Relaxed structures: Al6ScInN8

Biaxial strain was applied to Al6ScInN8 in the (0001) plane. Positive strain is tensile. The atoms and the rest of the lattice relaxed, so that the only stress is the imposed one.

Al6ScInN8 (R-3m), -1% biaxial strain in the (0001) plane, relaxed in PBE (VASP):
{"group": "R-3m", "cell": {"a": 2.949, "c": 58.821}, "sites": [["Al", "6c", 0, 0, 0.1242], ["Al", "6c", 0, 0, 0.249], ["Al", "6c", 0, 0, 0.3778], ["In", "3a", 0, 0, 0], ["N", "6c", 0, 0, 0.0644], ["N", "6c", 0, 0, 0.1898], ["N", "6c", 0, 0, 0.3078], ["N", "6c", 0, 0, 0.4375], ["Sc", "3b", 0, 0, 0.5]]}

Al6ScInN8 (R-3m), +1% biaxial strain in the (0001) plane, relaxed in PBE (VASP):
{"group": "R-3m", "cell": {"a": 3.008, "c": 58.522}, "sites": [["Al", "6c", 0, 0, 0.1243], ["Al", "6c", 0, 0, 0.249], ["Al", "6c", 0, 0, 0.3777], ["In", "3a", 0, 0, 0], ["N", "6c", 0, 0, 0.0644], ["N", "6c", 0, 0, 0.1897], ["N", "6c", 0, 0, 0.3079], ["N", "6c", 0, 0, 0.4376], ["Sc", "3b", 0, 0, 0.5]]}

Al6ScInN8 (R-3m), +2% biaxial strain in the (0001) plane, relaxed in PBE (VASP):
{"group": "R-3m", "cell": {"a": 3.038, "c": 58.376}, "sites": [["Al", "6c", 0, 0, 0.1243], ["Al", "6c", 0, 0, 0.249], ["Al", "6c", 0, 0, 0.3777], ["In", "3a", 0, 0, 0], ["N", "6c", 0, 0, 0.0644], ["N", "6c", 0, 0, 0.1896], ["N", "6c", 0, 0, 0.308], ["N", "6c", 0, 0, 0.4376], ["Sc", "3b", 0, 0, 0.5]]}

Al6ScInN8 (R-3m), +2% biaxial strain in the (0001) plane, other dimensions held, relaxed in PBE (VASP):
{"group": "R-3m", "cell": {"a": 3.038, "c": 58.67}, "sites": [["Al", "6c", 0, 0, 0.1243], ["Al", "6c", 0, 0, 0.249], ["Al", "6c", 0, 0, 0.3777], ["In", "3a", 0, 0, 0], ["N", "6c", 0, 0, 0.0644], ["N", "6c", 0, 0, 0.1896], ["N", "6c", 0, 0, 0.308], ["N", "6c", 0, 0, 0.4376], ["Sc", "3b", 0, 0, 0.5]]}
